Relaxed structures: Ti4Ru2CoCu

In Ti4Ru2CoCu, every Ti atom was replaced by Al, Nb, Ta or W. Each began in the structure of Ti4Ru2CoCu, and the atoms and the lattice relaxed within its symmetry.

Ti4Ru2CoCu (Amm2), relaxed in PBEsol (Quantum ESPRESSO):
{"group": "Amm2", "cell": {"a": 3.027, "b": 5.895, "c": 12.286}, "sites": [["Co", "2b", 0.5, 0, 0.3812], ["Cu", "2b", 0.5, 0, 0.1172], ["Ru", "2b", 0.5, 0, 0.6267], ["Ru", "2b", 0.5, 0, 0.8743], ["Ti", "4d", 0, 0.2426, 0.2521], ["Ti", "4d", 0, 0.2457, 0.4982]]}

Al4Ru2CoCu (Amm2), spin-polarized, relaxed in PBEsol (Quantum ESPRESSO):
{"group": "Amm2", "cell": {"a": 2.994, "b": 5.822, "c": 11.612}, "sites": [["Al", "4d", 0, 0.2344, 0.494], ["Al", "4d", 0, 0.2449, 0.7555], ["Co", "2b", 0.5, 0, 0.3672], ["Cu", "2b", 0.5, 0, 0.126], ["Ru", "2b", 0.5, 0, 0.6242], ["Ru", "2b", 0.5, 0, 0.8836]]}

Nb4Ru2CoCu (Amm2), unstable to distortion according to a learned potential, relaxed in PBEsol (Quantum ESPRESSO):
{"group": "Amm2", "cell": {"a": 3.023, "b": 5.881, "c": 13.392}, "sites": [["Co", "2b", 0.5, 0, 0.3606], ["Cu", "2b", 0.5, 0, 0.12], ["Nb", "4d", 0, 0.2338, 0.4989], ["Nb", "4d", 0, 0.2395, 0.2545], ["Ru", "2b", 0.5, 0, 0.6389], ["Ru", "2b", 0.5, 0, 0.8737]]}

Ta4Ru2CoCu (Amm2), spin-polarized, unstable to distortion according to a learned potential, relaxed in PBEsol (Quantum ESPRESSO):
{"group": "Amm2", "cell": {"a": 3.043, "b": 6.336, "c": 12.316}, "sites": [["Co", "2b", 0.5, 0, 0.3938], ["Cu", "2b", 0.5, 0, 0.11], ["Ru", "2b", 0.5, 0, 0.6293], ["Ru", "2b", 0.5, 0, 0.8718], ["Ta", "4d", 0, 0.228, 0.2509], ["Ta", "4d", 0, 0.2431, 0.4966]]}

W4Ru2CoCu (Amm2), relaxed in PBEsol (Quantum ESPRESSO):
{"group": "Amm2", "cell": {"a": 2.722, "b": 5.37, "c": 15.185}, "sites": [["Co", "2b", 0.5, 0, 0.3752], ["Cu", "2b", 0.5, 0, 0.1243], ["Ru", "2b", 0.5, 0, 0.6248], ["Ru", "2b", 0.5, 0, 0.8755], ["W", "4d", 0, 0.246, 0.4973], ["W", "4d", 0, 0.2488, 0.2527]]}

Al4Ru2CoCu (Amm2), held on the lattice of Ti4Ru2CoCu, spin-polarized, relaxed in r2SCAN (VASP):
{"group": "Amm2", "cell": {"a": 3.052, "b": 5.952, "c": 12.37}, "sites": [["Al", "4d", 0, 0.2327, 0.4924], ["Al", "4d", 0, 0.2395, 0.7574], ["Co", "2b", 0.5, 0, 0.368], ["Cu", "2b", 0.5, 0, 0.1243], ["Ru", "2b", 0.5, 0, 0.6246], ["Ru", "2b", 0.5, 0, 0.8834]]}

Al4Ru2CoCu (Amm2), held on the lattice of Ti4Ru2CoCu, spin-polarized, relaxed in PBEsol (Quantum ESPRESSO):
{"group": "Amm2", "cell": {"a": 3.027, "b": 5.895, "c": 12.286}, "sites": [["Al", "4d", 0, 0.234, 0.493], ["Al", "4d", 0, 0.2421, 0.7569], ["Co", "2b", 0.5, 0, 0.3688], ["Cu", "2b", 0.5, 0, 0.1238], ["Ru", "2b", 0.5, 0, 0.6248], ["Ru", "2b", 0.5, 0, 0.8827]]}
